Crystal record: Au2CoSn (Fm-3m)

This crystal was derived from Cu2NiSn (Fm-3m) by replacing Cu by Au, then replacing Ni by Co.

How was it computed?
r2SCAN: meta-GGA DFT (VASP), gave the structure
PBEsol: plane-wave DFT (Quantum ESPRESSO), relaxed for itself
MACE-MPA-0: machine-learned potential, relaxed for itself

Computing times, on virtual CPUs of a shared Intel Xeon server
Method | k-points | One run
r2SCAN (VASP) | 10×10×10 | not given
PBEsol (Quantum ESPRESSO) | 10×10×10 | 2.3 min on 4 CPUs
rSCAN (VASP) | 10×10×10 | not given
MACE-MPA-0 | n/a | under 1 s on 1 CPU
One run is the wall time to compute the 4-atom cell from scratch, at fixed geometry with those k-points, plus any analysis of its bands, orbitals and charges, which differs between methods.

A machine-learned potential finds that this structure, once disturbed, distorts and gains at least 61 meV per atom. r2SCAN tends to overstate a metal's moments. The Fermi velocity is from interpolated bands, which at times puts it 10 to 20% too low. The density of states is a broadened average over interpolated bands, and can be 20% or more from the value at the Fermi level itself. Bulk Au2CoSn was computed with parallel spins. At its relaxed geometry under PBEsol, one antiparallel start ends within 15 meV per magnetic atom, so the true order is left open. That test may not hold for r2SCAN, which finds much larger moments.

Where are the atoms?
data_Au2CoSn
_symmetry_space_group_name_H-M 'Fm-3m'
_symmetry_Int_Tables_number 225
_cell_length_a 6.557
_cell_length_b 6.557
_cell_length_c 6.557
_cell_angle_alpha 90
_cell_angle_beta 90
_cell_angle_gamma 90
loop_
_atom_site_label
_atom_site_fract_x
_atom_site_fract_y
_atom_site_fract_z
Co1 0 0 0.5
Au1 0.25 0.25 0.25
Sn1 0 0 0

What is known of its stability?
At 0 K, MACE-MPA-0 finds it unstable against strain. In r2SCAN it is unstable against its elements.

What does the calculation predict?
Property | r2SCAN | PBEsol | MACE-MPA-0
Formation energy (eV/atom) | 0.214 | 0.224 | 0.209
Spin moment per atom (μB) | 0.52 | 0.36 | n/a
Volume per atom (Å³) | 17.62 | 16.64 | 17.67
Density of states at E_F (states/eV per atom) | 0.50 | 1.26 | n/a
Mean Fermi velocity (10⁵ m/s) | 5.3 | 2.4 | n/a

It has no band gap in r2SCAN.